Relaxed structures: Li7TaO6

Biaxial strain was applied to Li7TaO6 in the (10-10) plane. Positive strain is tensile. The atoms and the rest of the lattice relaxed, so that the only stress is the imposed one.

Li7TaO6 (R3), -0.5% biaxial strain in the (10-10) plane, relaxed in HSE06 (VASP):
14
Lattice="-4.8329 -2.7444 1.6013 -4.8329 2.7452 1.6028 -4.8298 -0.0009 -3.1948" pbc="T T T"
Li -4.844 0.011 -3.178
Li -7.814 1.04 -1.866
O -5.83 1.124 -1.762
O -8.306 -0.842 -1.36
Li -6.336 -0.697 -1.373
O -5.817 -2.075 -0.1
Li -7.799 -2.123 0.028
Ta -9.467 -0.001 0.007
O -8.292 1.587 -0.043
Li -6.322 1.525 0.088
Li -6.328 -0.833 1.3
O -8.294 -0.763 1.404
Li -7.816 1.089 1.845
O -5.827 0.96 1.876

Li7TaO6 (R3), -0.5% biaxial strain in the (10-10) plane, relaxed in PBEsol (VASP):
14
Lattice="-4.8287 -2.7516 1.6057 -4.8287 2.7521 1.6064 -4.8259 -0.0005 -3.2038" pbc="T T T"
Li -7.815 1.035 -1.871
O -5.827 1.123 -1.768
Li -9.657 -2.742 -1.586
O -8.299 -0.848 -1.366
Li -6.323 -0.7 -1.375
O -5.814 -2.078 -0.096
Li -7.799 -2.125 0.034
Ta -9.463 -0.001 0.006
O -8.285 1.595 -0.046
Li -6.309 1.527 0.085
Li -6.316 -0.832 1.304
O -8.289 -0.765 1.413
Li -7.816 1.095 1.843
O -5.823 0.964 1.877

Li7TaO6 (R3), -0.5% biaxial strain in the (10-10) plane, relaxed in r2SCAN (VASP):
14
Lattice="-4.8356 -2.7422 1.6025 -4.8356 2.7426 1.6032 -4.8308 -0.0004 -3.1914" pbc="T T T"
Li -7.815 1.026 -1.862
O -5.838 1.115 -1.756
Li -9.666 -2.729 -1.577
O -8.307 -0.849 -1.359
Li -6.334 -0.698 -1.371
O -5.823 -2.068 -0.089
Li -7.797 -2.114 0.026
Ta -9.475 -0.003 0.011
O -8.293 1.591 -0.043
Li -6.328 1.529 0.091
Li -6.336 -0.832 1.306
O -8.297 -0.765 1.416
Li -7.824 1.095 1.841
O -5.837 0.96 1.871

Li7TaO6 (R3), +0.5% biaxial strain in the (10-10) plane, relaxed in HSE06 (VASP):
14
Lattice="-4.8796 -2.7725 1.5844 -4.8796 2.7722 1.5839 -4.8822 0.0003 -3.1763" pbc="T T T"
Li -7.883 1.053 -1.856
O -5.874 1.142 -1.759
O -8.375 -0.83 -1.356
Li -6.386 -0.703 -1.369
O -5.886 -2.108 -0.103
Li -7.896 -2.146 0.022
Ta -9.56 0.001 -0.006
O -8.388 1.6 -0.047
Li -6.399 1.549 0.073
Li -6.394 -0.842 1.283
O -8.385 -0.753 1.4
Li -4.902 2.763 1.573
O -5.878 0.957 1.849
Li -7.883 1.091 1.828

Li7TaO6 (R3), +0.5% biaxial strain in the (10-10) plane, relaxed in PBEsol (VASP):
14
Lattice="-4.8754 -2.7797 1.5883 -4.8754 2.7793 1.5877 -4.878 0.0003 -3.1838" pbc="T T T"
Li -7.883 1.046 -1.861
O -5.87 1.141 -1.763
O -8.368 -0.836 -1.361
Li -6.375 -0.706 -1.371
O -5.883 -2.111 -0.099
Li -7.897 -2.147 0.03
Ta -9.556 0.001 -0.006
O -8.382 1.609 -0.05
Li -6.388 1.553 0.071
Li -6.382 -0.842 1.287
O -8.379 -0.755 1.409
Li -4.882 2.769 1.576
O -5.875 0.961 1.85
Li -7.882 1.097 1.826

Li7TaO6 (R3), +0.5% biaxial strain in the (10-10) plane, relaxed in r2SCAN (VASP):
14
Lattice="-4.8812 -2.7704 1.5812 -4.8812 2.7694 1.5795 -4.8854 0.001 -3.1737" pbc="T T T"
Li -7.881 1.052 -1.846
O -5.884 1.134 -1.757
O -8.379 -0.838 -1.363
Li -6.399 -0.706 -1.375
O -5.898 -2.1 -0.101
O -8.387 1.604 -0.051
Li -7.901 -2.143 0.034
Ta -9.569 0.001 -0.012
Li -6.402 1.55 0.073
Li -6.399 -0.846 1.283
O -8.389 -0.754 1.405
O -5.884 0.957 1.835
Li -7.879 1.085 1.812
Li -9.762 0.002 3.137

Li7TaO6 (R3), +1% biaxial strain in the (10-10) plane, relaxed in HSE06 (VASP):
14
Lattice="-4.9029 -2.7863 1.5751 -4.9029 2.786 1.5745 -4.9084 0.0003 -3.1663" pbc="T T T"
Li -7.919 1.056 -1.852
O -5.895 1.152 -1.756
O -8.408 -0.822 -1.353
Li -6.413 -0.706 -1.369
O -5.92 -2.123 -0.105
O -8.438 1.609 -0.051
Li -7.945 -2.154 0.021
Ta -9.608 0.003 -0.013
Li -6.44 1.561 0.064
Li -6.426 -0.849 1.276
O -8.432 -0.747 1.399
Li -4.918 2.758 1.55
O -5.905 0.955 1.835
Li -7.918 1.093 1.819

Li7TaO6 (R3), +1% biaxial strain in the (10-10) plane, relaxed in PBEsol (VASP):
14
Lattice="-4.8988 -2.7936 1.5796 -4.8988 2.7931 1.5788 -4.9041 0.0005 -3.1748" pbc="T T T"
Li -7.918 1.051 -1.857
O -5.892 1.15 -1.761
O -8.403 -0.83 -1.36
Li -6.402 -0.71 -1.37
O -5.917 -2.127 -0.102
O -8.43 1.616 -0.052
Li -7.946 -2.158 0.027
Ta -9.603 0.003 -0.013
Li -6.427 1.565 0.063
Li -6.413 -0.847 1.278
O -8.424 -0.75 1.406
Li -4.907 2.771 1.557
O -5.901 0.96 1.836
Li -7.916 1.098 1.817

Li7TaO6 (R3), +1% biaxial strain in the (10-10) plane, relaxed in r2SCAN (VASP):
14
Lattice="-4.9048 -2.7838 1.5723 -4.9048 2.7836 1.5718 -4.9111 0.0003 -3.1634" pbc="T T T"
Li -7.919 1.044 -1.847
O -5.904 1.142 -1.752
O -8.408 -0.827 -1.358
Li -6.414 -0.711 -1.371
O -5.929 -2.116 -0.1
O -8.44 1.616 -0.055
Li -7.948 -2.145 0.025
Ta -9.616 0.002 -0.015
Li -6.445 1.567 0.066
Li -6.431 -0.848 1.277
O -8.433 -0.747 1.405
Li -4.906 2.755 1.544
O -5.913 0.957 1.824
Li -7.924 1.096 1.804

Li7TaO6 (R3), +1% biaxial strain in the (10-10) plane, other dimensions held, relaxed in HSE06 (VASP):
14
Lattice="-4.9047 -2.7862 1.5927 -4.9047 2.7862 1.5927 -4.9047 0 -3.1853" pbc="T T T"
Li -7.924 1.061 -1.858
O -5.898 1.153 -1.763
O -8.415 -0.829 -1.352
Li -6.415 -0.71 -1.37
O -5.911 -2.123 -0.104
Li -7.938 -2.159 0.023
Ta -9.604 0.001 -0.001
O -8.43 1.603 -0.042
Li -6.43 1.558 0.074
Li -6.426 -0.845 1.293
O -8.428 -0.754 1.406
Li -4.938 2.776 1.581
Li -7.925 1.094 1.842
O -5.905 0.96 1.864

Li7TaO6 (R3), +1% biaxial strain in the (10-10) plane, other dimensions held, relaxed in PBEsol (VASP):
14
Lattice="-4.9005 -2.7933 1.5968 -4.9005 2.7933 1.5968 -4.9005 0 -3.1935" pbc="T T T"
Li -7.923 1.054 -1.864
O -5.894 1.152 -1.768
O -8.409 -0.835 -1.358
Li -6.404 -0.712 -1.372
O -5.909 -2.126 -0.101
Li -7.939 -2.16 0.031
Ta -9.601 0.001 -0.001
O -8.424 1.611 -0.044
Li -6.419 1.561 0.072
Li -6.413 -0.845 1.296
O -8.421 -0.756 1.415
Li -4.918 2.782 1.585
Li -7.924 1.101 1.841
O -5.903 0.965 1.865

Li7TaO6 (R3), +1% biaxial strain in the (10-10) plane, other dimensions held, relaxed in r2SCAN (VASP):
14
Lattice="-4.9069 -2.7837 1.5913 -4.9069 2.7837 1.5913 -4.9069 0 -3.1825" pbc="T T T"
Li -7.919 1.049 -1.854
O -5.905 1.144 -1.759
O -8.416 -0.833 -1.356
Li -6.422 -0.715 -1.373
O -5.92 -2.115 -0.099
Li -7.944 -2.147 0.032
Ta -9.613 0.001 -0.002
O -8.433 1.611 -0.047
Li -6.436 1.566 0.076
Li -6.431 -0.847 1.296
O -8.429 -0.754 1.413
Li -4.916 2.764 1.581
Li -7.93 1.098 1.83
O -5.916 0.961 1.854
